Relaxed structures: MgLa2Al

Films of MgLa2Al with (110) faces were cut to different thicknesses. Each has the bulk's composition, and bare surfaces. The in-plane lattice was held at the bulk's, and all atoms relaxed.

MgLa2Al (Fm-3m), relaxed in r2SCAN:
{"group": "Fm-3m", "cell": {"a": 7.764}, "sites": [["Al", "4b", 0, 0, 0.5], ["La", "8c", 0.25, 0.25, 0.25], ["Mg", "4a", 0, 0, 0]]}

MgLa2Al (Fm-3m), relaxed in PBEsol:
{"group": "Fm-3m", "cell": {"a": 7.63}, "sites": [["Al", "4b", 0, 0, 0.5], ["La", "8c", 0.25, 0.25, 0.25], ["Mg", "4a", 0, 0, 0]]}

MgLa2Al (Fm-3m), relaxed in r2SCAN+SOC:
{"group": "Fm-3m", "cell": {"a": 7.763}, "sites": [["Al", "4b", 0, 0, 0.5], ["La", "8c", 0.25, 0.25, 0.25], ["Mg", "4a", 0, 0, 0]]}

The (110) surface of MgLa2Al (Fm-3m), 5.4 Å film, relaxed in r2SCAN:
8
Lattice="5.4904 0 0 0 7.7646 0 0 0 15.6977" pbc="T T F"
La 0 1.843 6.221
La 0 5.922 6.221
Mg 2.745 3.882 6.679
Al 2.745 0 6.969
Al 0 3.882 8.729
Mg 0 0 9.019
La 2.745 2.04 9.477
La 2.745 5.725 9.477

The (110) surface of MgLa2Al (Fm-3m), 5.4 Å film, relaxed in PBEsol:
8
Lattice="5.3951 0 0 0 7.6298 0 0 0 15.6977" pbc="T T F"
La 0 1.792 6.264
La 0 5.838 6.264
Mg 2.698 3.815 6.665
Al 2.698 0 6.988
Al 0 3.815 8.709
Mg 0 0 9.033
La 2.698 2.023 9.434
La 2.698 5.607 9.434

The (110) surface of MgLa2Al (Fm-3m), 5.4 Å film, relaxed in r2SCAN+SOC:
8
Lattice="5.4896 0 0 0 7.7634 0 0 0 15.6977" pbc="T T F"
La 0 1.843 6.222
La 0 5.921 6.222
Mg 2.745 3.882 6.678
Al 2.745 0 6.968
Al 0 3.882 8.73
Mg 0 0 9.02
La 2.745 2.039 9.476
La 2.745 5.725 9.476

The (110) surface of MgLa2Al (Fm-3m), 8.1 Å film, relaxed in r2SCAN:
12
Lattice="5.4904 0 0 0 7.7646 0 0 0 18.3954" pbc="T T F"
Mg 2.745 3.882 6.25
La 0 1.912 6.55
La 0 5.853 6.55
Al 2.745 0 6.68
Mg 0 0 9.198
La 2.745 2.056 9.198
Al 0 3.882 9.198
La 2.745 5.708 9.198
Al 2.745 0 11.715
La 0 1.912 11.845
La 0 5.853 11.845
Mg 2.745 3.882 12.145

The (110) surface of MgLa2Al (Fm-3m), 8.1 Å film, relaxed in PBEsol:
12
Lattice="5.3951 0 0 0 7.6298 0 0 0 18.3954" pbc="T T F"
Mg 2.698 3.815 6.308
La 0 1.881 6.598
La 0 5.749 6.598
Al 2.698 0 6.711
Mg 0 0 9.198
La 2.698 2.012 9.198
Al 0 3.815 9.198
La 2.698 5.618 9.198
Al 2.698 0 11.684
La 0 1.881 11.797
La 0 5.749 11.797
Mg 2.698 3.815 12.088

The (110) surface of MgLa2Al (Fm-3m), 8.1 Å film, relaxed in r2SCAN+SOC:
12
Lattice="5.4896 0 0 0 7.7634 0 0 0 18.3954" pbc="T T F"
Mg 2.745 3.882 6.251
La 0 1.913 6.548
La 0 5.851 6.548
Al 2.745 0 6.681
Mg 0 0 9.198
La 2.745 2.056 9.198
Al 0 3.882 9.198
La 2.745 5.707 9.198
Al 2.745 0 11.714
La 0 1.913 11.847
La 0 5.851 11.847
Mg 2.745 3.882 12.145

The (110) surface of MgLa2Al (Fm-3m), 10.8 Å film, relaxed in r2SCAN:
16
Lattice="5.4904 0 0 0 7.7646 0 0 0 21.093" pbc="T T F"
La 0 1.939 6.261
La 0 5.826 6.261
Mg 2.745 3.882 6.599
Al 2.745 0 6.797
Mg 0 0 8.844
Al 0 3.882 8.845
La 2.745 1.961 9.46
La 2.745 5.804 9.46
La 0 1.921 11.633
La 0 5.843 11.633
Al 2.745 0 12.248
Mg 2.745 3.882 12.249
Al 0 3.882 14.296
Mg 0 0 14.494
La 2.745 1.943 14.832
La 2.745 5.821 14.832

The (110) surface of MgLa2Al (Fm-3m), 10.8 Å film, relaxed in PBEsol:
16
Lattice="5.3951 0 0 0 7.6298 0 0 0 21.093" pbc="T T F"
La 0 1.899 6.35
La 0 5.73 6.35
Mg 2.698 3.815 6.648
Al 2.698 0 6.839
Mg 0 0 8.908
Al 0 3.815 8.905
La 2.698 1.929 9.454
La 2.698 5.7 9.454
La 0 1.885 11.639
La 0 5.744 11.639
Al 2.698 0 12.188
Mg 2.698 3.815 12.185
Al 0 3.815 14.254
Mg 0 0 14.445
La 2.698 1.916 14.743
La 2.698 5.714 14.743

The (110) surface of MgLa2Al (Fm-3m), 10.8 Å film, relaxed in r2SCAN+SOC:
16
Lattice="5.4896 0 0 0 7.7634 0 0 0 21.093" pbc="T T F"
La 0 1.937 6.261
La 0 5.826 6.261
Mg 2.745 3.882 6.598
Al 2.745 0 6.793
Mg 0 0 8.847
Al 0 3.882 8.849
La 2.745 1.961 9.454
La 2.745 5.803 9.454
La 0 1.921 11.639
La 0 5.842 11.639
Al 2.745 0 12.244
Mg 2.745 3.882 12.246
Al 0 3.882 14.3
Mg 0 0 14.495
La 2.745 1.945 14.832
La 2.745 5.819 14.832

The (110) surface of MgLa2Al (Fm-3m), 13.5 Å film, relaxed in r2SCAN:
20
Lattice="5.4904 0 0 0 7.7646 0 0 0 23.7907" pbc="T T F"
Mg 2.745 3.882 6.313
La 0 1.909 6.415
La 0 5.856 6.415
Al 2.745 0 6.631
Mg 0 0 9.127
Al 0 3.882 9.109
La 2.745 1.98 9.231
La 2.745 5.785 9.231
Al 2.745 0 11.895
La 0 1.959 11.895
Mg 2.745 3.882 11.895
La 0 5.805 11.895
La 2.745 1.98 14.56
La 2.745 5.785 14.56
Mg 0 0 14.664
Al 0 3.882 14.682
Al 2.745 0 17.16
La 0 1.909 17.375
La 0 5.856 17.375
Mg 2.745 3.882 17.478

The (110) surface of MgLa2Al (Fm-3m), 13.5 Å film, relaxed in PBEsol:
20
Lattice="5.3951 0 0 0 7.6298 0 0 0 23.7907" pbc="T T F"
Mg 2.698 3.815 6.414
La 0 1.873 6.523
La 0 5.757 6.523
Al 2.698 0 6.713
Al 0 3.815 9.145
Mg 0 0 9.189
La 2.698 1.943 9.271
La 2.698 5.687 9.271
Al 2.698 0 11.895
La 0 1.928 11.895
Mg 2.698 3.815 11.895
La 0 5.702 11.895
La 2.698 1.943 14.52
La 2.698 5.687 14.52
Mg 0 0 14.602
Al 0 3.815 14.645
Al 2.698 0 17.077
La 0 1.873 17.268
La 0 5.757 17.268
Mg 2.698 3.815 17.377

The (110) surface of MgLa2Al (Fm-3m), 13.5 Å film, relaxed in r2SCAN+SOC:
20
Lattice="5.4896 0 0 0 7.7634 0 0 0 23.7907" pbc="T T F"
Mg 2.745 3.882 6.317
La 0 1.909 6.414
La 0 5.855 6.414
Al 2.745 0 6.633
Mg 0 0 9.126
Al 0 3.882 9.107
La 2.745 1.98 9.23
La 2.745 5.784 9.23
Al 2.745 0 11.895
La 0 1.959 11.895
Mg 2.745 3.882 11.895
La 0 5.805 11.895
La 2.745 1.98 14.561
La 2.745 5.784 14.561
Mg 0 0 14.664
Al 0 3.882 14.683
Al 2.745 0 17.158
La 0 1.909 17.376
La 0 5.855 17.376
Mg 2.745 3.882 17.474
